Relaxed structures: CdZnO2

In CdZnO2, one Cd atom in 6 (site 2 of 2) was replaced by Ga or In. All runs used one cell of 24 atoms, in which the atoms and the lattice relaxed.

CdZnO2 (P2), relaxed in BEEF-vdW (VASP):
{"group": "P2", "cell": {"a": 4.978, "b": 4.935, "c": 7.635, "beta": 109.02}, "sites": [["Cd", "1c", 0.5, 0.0002, 0], ["Cd", "2e", 0.3305, 0.5, 0.6619], ["O", "1b", 0, 0.7943, 0.5], ["O", "1d", 0.5, 0.2064, 0.5], ["O", "2e", 0.1305, 0.2541, 0.8325], ["O", "2e", 0.2985, 0.7456, 0.1674], ["Zn", "1a", 0, 0.5, 0], ["Zn", "2e", 0.1658, 0.9999, 0.3305]]}

CdZnO2 (P2), relaxed in LDA (SIESTA):
{"group": "P2", "cell": {"a": 4.84, "b": 4.786, "c": 7.327, "beta": 109.29}, "sites": [["Cd", "1c", 0.5, 0.0001, 0], ["Cd", "2e", 0.3298, 0.5, 0.6597], ["O", "1b", 0, 0.7964, 0.5], ["O", "1d", 0.5, 0.2037, 0.5], ["O", "2e", 0.1314, 0.2552, 0.8326], ["O", "2e", 0.299, 0.7448, 0.1674], ["Zn", "1a", 0, 0.5, 0], ["Zn", "2e", 0.1643, 0, 0.3285]]}

Ga substituting for Cd (site 2 of 2) in CdZnO2 (P2), 1 in 6, relaxed in r2SCAN (VASP):
24
Lattice="4.7591 -0.0022 4.8418 -4.7591 0.0022 4.8418 2.3829 -7.1246 0" pbc="T T T"
O 1.141 -3.503 0.994
Zn 2.389 -7.111 2.424
Cd 0.011 -4.741 2.419
Cd 2.388 -2.4 2.42
O 1.381 -5.955 3.62
O -1.188 -3.561 3.838
O 1.196 -1.03 3.751
O 3.571 -3.563 3.851
Zn 2.434 -4.822 4.828
Zn -2.429 -4.749 4.85
Zn 0.052 -2.373 4.85
Zn 4.708 -2.305 4.828
Ga 2.38 -0.001 4.839
Cd -2.38 0.001 4.866
O 1.242 -3.622 5.836
O 3.581 -6.117 5.938
O 3.561 -1.01 5.938
O -1.401 -5.918 6.058
O -0.975 -1.204 6.058
Cd -0.005 -4.724 7.261
Cd 2.372 -2.383 7.26
Zn -0.006 -0.013 7.266
O 1.002 -1.17 8.461
O 1.187 -6.095 8.593

Ga substituting for Cd (site 2 of 2) in CdZnO2 (P2), 1 in 6, relaxed in PBEsol (VASP):
24
Lattice="4.7419 -0.003 4.83 -4.7419 0.003 4.83 2.3754 -7.1151 0" pbc="T T T"
O 1.137 -3.496 0.999
Zn 2.38 -7.103 2.413
Cd 0.009 -4.732 2.414
Cd 2.381 -2.396 2.417
O 1.371 -5.947 3.607
O 1.187 -1.032 3.738
O -1.183 -3.556 3.827
O 3.559 -3.559 3.84
Zn 2.423 -4.82 4.817
Zn -2.422 -4.741 4.842
Zn 0.056 -2.371 4.842
Zn 4.694 -2.298 4.817
Ga 2.371 -0.002 4.824
Cd -2.371 0.002 4.853
O 1.239 -3.62 5.829
O 3.568 -6.104 5.924
O 3.549 -1.014 5.924
O -1.388 -5.909 6.041
O -0.978 -1.203 6.041
Cd -0.005 -4.719 7.247
Cd 2.367 -2.383 7.244
Zn -0.005 -0.012 7.243
O 1.005 -1.168 8.437
O 1.189 -6.083 8.568

Ga substituting for Cd (site 2 of 2) in CdZnO2 (P2), 1 in 6, relaxed in BEEF-vdW (VASP):
24
Lattice="4.8499 -0.0025 4.9294 -4.8499 0.0025 4.9294 2.4286 -7.2662 0" pbc="T T T"
O 1.162 -3.571 1.025
Zn 2.428 -7.232 2.463
Cd 0.005 -4.835 2.464
Cd 2.433 -2.441 2.467
O 1.4 -6.066 3.685
O 1.222 -1.048 3.819
O -1.211 -3.632 3.905
O 3.639 -3.634 3.911
Zn 2.479 -4.912 4.915
Zn -2.477 -4.842 4.946
Zn 0.056 -2.422 4.946
Zn 4.8 -2.357 4.915
Cd -2.425 0.001 4.946
Ga 2.425 -0.001 4.923
O 3.657 -6.237 6.04
O 1.266 -3.695 5.954
O 3.622 -1.032 6.04
O -1.416 -6.036 6.163
O -1.005 -1.228 6.163
Cd -0.005 -4.825 7.396
Cd 2.423 -2.431 7.393
Zn 0 -0.034 7.392
O 1.029 -1.2 8.615
O 1.206 -6.218 8.748

Ga substituting for Cd (site 2 of 2) in CdZnO2 (P2), 1 in 6, relaxed in LDA (SIESTA):
24
Lattice="4.6766 -0.0029 4.7824 -4.6766 0.0029 4.7824 2.3426 -7.0326 0" pbc="T T T"
O 1.124 -3.458 0.986
Zn 2.347 -7.028 2.389
Cd 0.013 -4.676 2.391
Cd 2.352 -2.375 2.392
O 1.353 -5.88 3.572
O 1.157 -1.031 3.692
O -1.167 -3.515 3.788
O 3.51 -3.518 3.808
Zn 2.388 -4.765 4.774
Zn -2.387 -4.689 4.788
Zn 0.053 -2.341 4.788
Zn 4.631 -2.27 4.774
Cd -2.338 0.001 4.807
Ga 2.338 -0.001 4.775
O 1.219 -3.575 5.769
O 3.506 -6.025 5.874
O 3.513 -1.011 5.874
O -1.371 -5.841 5.985
O -0.963 -1.189 5.985
Cd -0.01 -4.657 7.175
Cd 2.329 -2.356 7.173
Zn -0.005 -0.004 7.172
O 0.989 -1.152 8.354
O 1.185 -6.001 8.474

In substituting for Cd (site 2 of 2) in CdZnO2 (P2), 1 in 6, relaxed in r2SCAN (VASP):
24
Lattice="4.8469 -0.002 4.8807 -4.8469 0.002 4.8807 2.4264 -7.1138 0" pbc="T T T"
O 1.188 -3.547 0.997
Zn 2.423 -7.096 2.443
Cd 2.438 -2.424 2.415
Cd 0.016 -4.704 2.464
O 1.404 -5.932 3.65
O 1.098 -1.137 3.681
O -1.21 -3.556 3.882
O 3.637 -3.558 3.879
Zn 2.435 -4.766 4.871
Zn -2.426 -4.748 4.895
Zn 0.005 -2.364 4.895
Zn 4.838 -2.35 4.871
Cd -2.423 0.001 4.889
In 2.423 -0.001 4.87
O 1.238 -3.567 5.878
O 3.532 -5.991 6.075
O -1.405 -5.922 6.115
O -1.015 -1.19 6.115
O 3.742 -1.125 6.075
Cd -0.011 -4.69 7.296
Cd 2.411 -2.41 7.345
Zn 0.003 -0.018 7.323
O 1.022 -1.182 8.531
O 1.328 -5.977 8.562

In substituting for Cd (site 2 of 2) in CdZnO2 (P2), 1 in 6, relaxed in PBEsol (VASP):
24
Lattice="4.8282 -0.0007 4.8654 -4.8282 0.0007 4.8654 2.4152 -7.1111 0" pbc="T T T"
O 1.184 -3.546 1.001
Zn 2.415 -7.093 2.433
Cd 2.429 -2.422 2.409
Cd 0.015 -4.704 2.457
O 1.393 -5.932 3.64
O 1.094 -1.14 3.667
O -1.206 -3.555 3.865
O 3.622 -3.556 3.864
Zn 2.422 -4.764 4.855
Zn -2.42 -4.748 4.876
Zn 0.007 -2.362 4.876
Zn 4.822 -2.348 4.855
Cd -2.414 0 4.874
In 2.414 0 4.858
O 1.231 -3.565 5.866
O 3.513 -5.983 6.061
O -1.396 -5.919 6.093
O -1.017 -1.191 6.093
O 3.73 -1.129 6.061
Cd -0.014 -4.689 7.274
Cd 2.4 -2.407 7.322
Zn 0 -0.018 7.298
O 1.321 -5.971 8.532
O 1.022 -1.179 8.505

In substituting for Cd (site 2 of 2) in CdZnO2 (P2), 1 in 6, relaxed in BEEF-vdW (VASP):
24
Lattice="4.9319 -0.0001 4.9641 -4.9319 0.0001 4.9641 2.4662 -7.2727 0" pbc="T T T"
O 1.21 -3.625 1.025
Zn 2.462 -7.245 2.482
Cd 0.013 -4.813 2.504
Cd 2.477 -2.469 2.46
O 1.419 -6.062 3.714
O 1.121 -1.157 3.748
O -1.233 -3.636 3.941
O 3.699 -3.636 3.936
Zn 2.473 -4.865 4.948
Zn 4.925 -2.408 4.948
Zn -2.47 -4.853 4.98
Zn 0.004 -2.419 4.98
Cd -2.466 0 4.97
In 2.466 0 4.958
O 1.256 -3.648 5.989
O -1.424 -6.054 6.218
O 3.594 -6.124 6.179
O -1.041 -1.219 6.218
O 3.804 -1.149 6.179
Cd -0.011 -4.804 7.424
Zn 0.004 -0.027 7.446
Cd 2.454 -2.46 7.468
O 1.345 -6.116 8.712
O 1.047 -1.21 8.678

In substituting for Cd (site 2 of 2) in CdZnO2 (P2), 1 in 6, relaxed in LDA (SIESTA):
24
Lattice="4.7715 -0.0004 4.8176 -4.7715 0.0004 4.8176 2.3863 -7.0126 0" pbc="T T T"
O 1.172 -3.504 0.988
Zn 2.387 -7 2.408
Cd 0.018 -4.635 2.437
Cd 2.404 -2.396 2.381
O 1.379 -5.851 3.604
O 1.073 -1.137 3.619
O -1.193 -3.506 3.831
O 3.579 -3.506 3.83
Zn -2.39 -4.688 4.824
Zn 2.391 -4.697 4.811
Zn 0.005 -2.324 4.824
Zn 4.767 -2.316 4.811
Cd -2.386 0 4.826
In 2.386 0 4.81
O 1.214 -3.509 5.805
O 3.462 -5.886 6.011
O -1.381 -5.839 6.035
O -1.004 -1.173 6.035
O 3.696 -1.127 6.011
Cd -0.017 -4.617 7.199
Zn -0.001 -0.012 7.226
Cd 2.369 -2.377 7.254
O 1.313 -5.875 8.437
O 1.007 -1.161 8.422
